Relaxed structures: LaSbTe

Films of LaSbTe with (100) faces were cut to different thicknesses. Each has the bulk's composition, and bare surfaces. Indices refer to the conventional cell of the ordered crystal (P4/nmm). The in-plane lattice was held at the bulk's, and all atoms relaxed.

The (100) surface of LaSbTe (P4/nmm), 6.5 Å film, relaxed in PBEsol (GPAW):
9
Lattice="4.358 0 0 0 9.4459 0 0 0 17.3636" pbc="T T F"
Te 0 3.665 6.483
La 0 6.784 6.604
Sb 2.179 9.316 6.55
La 2.179 2.694 8.682
Te 2.179 5.978 8.682
Sb 0 9.37 8.682
La 0 6.784 10.759
Sb 2.179 9.316 10.813
Te 0 3.665 10.88
